Relaxed structures: SrHfCu2Sb4

One point defect at a time was put into SrHfCu2Sb4: Sr vacancy; Sb vacancy (site 2 of 3); O interstitial. The perfect cell has 32 atoms. Its lattice was held, and the atoms relaxed.

A neutral Sr vacancy in SrHfCu2Sb4 (P4mm), 32-atom cell, relaxed in PBE (VASP):
{"group": "I4mm", "cell": {"a": 8.615, "c": 20.338}, "sites": [["Cu", "8d", 0, 0.24, 0.7407], ["Cu", "8d", 0, 0.2423, 0.2392], ["Hf", "8c", 0.2497, 0.2497, 0.6307], ["Sb", "2a", 0, 0, 0.1584], ["Sb", "2a", 0, 0, 0.6584], ["Sb", "4b", 0, 0.5, 0.1651], ["Sb", "8c", 0.2463, 0.2463, 0.3135], ["Sb", "8d", 0, 0.2484, 0.517], ["Sb", "8d", 0, 0.2517, 0.0182], ["Sr", "2a", 0, 0, 0.879], ["Sr", "4b", 0, 0.5, 0.3787]]}

A neutral Sb vacancy (site 2 of 3) in SrHfCu2Sb4 (P4mm), 32-atom cell, relaxed in PBE (VASP):
{"group": "I4mm", "cell": {"a": 8.615, "c": 20.338}, "sites": [["Cu", "8d", 0, 0.2057, 0.2211], ["Cu", "8d", 0, 0.2377, 0.745], ["Hf", "8c", 0.2404, 0.2404, 0.634], ["Sb", "2a", 0, 0, 0.6602], ["Sb", "4b", 0, 0.5, 0.1722], ["Sb", "8c", 0.2383, 0.2383, 0.3074], ["Sb", "8d", 0, 0.2471, 0.0251], ["Sb", "8d", 0, 0.2522, 0.5193], ["Sr", "2a", 0, 0, 0.384], ["Sr", "2a", 0, 0, 0.8816], ["Sr", "4b", 0, 0.5, 0.3799]]}

A neutral O interstitial in SrHfCu2Sb4 (P4mm), 32-atom cell, relaxed in PBE (VASP):
33
Lattice="0 8.615 0 -8.615 0 0 4.3075 4.3075 10.1691" pbc="T T T"
Sb -2.154 8.642 0.282
Sb -4.362 2.148 0.418
Sb 0.055 2.148 0.418
Sb -4.344 6.5 0.434
Sb 0.036 6.5 0.434
Sb -6.461 8.622 0.359
Sb -6.461 4.293 0.455
Sb -2.154 4.371 0.683
Hf -2.154 2.084 2.593
Hf -2.154 6.791 2.63
Hf -6.461 2.013 2.706
Hf -6.461 6.347 2.706
Sb -4.106 4.385 3.354
Sb -0.201 4.385 3.354
Sb -4.258 8.682 3.378
Sb -0.049 8.682 3.378
Cu -6.461 4.165 4.584
Cu -6.461 8.484 4.825
Cu -4.053 2.249 4.927
Cu -0.255 2.249 4.927
Cu -4.065 6.538 4.942
Cu -0.242 6.538 4.942
Cu -2.154 8.608 5.105
Cu -2.154 4.268 5.191
Sb 2.154 6.276 6.098
Sb 2.154 10.731 6.115
Sb -2.154 6.448 6.725
Sb -2.154 10.713 6.741
Sr -4.368 4.275 7.731
Sr 0.06 4.275 7.731
Sr -4.424 8.581 7.755
Sr 0.116 8.581 7.755
O 2.154 8.573 8.859
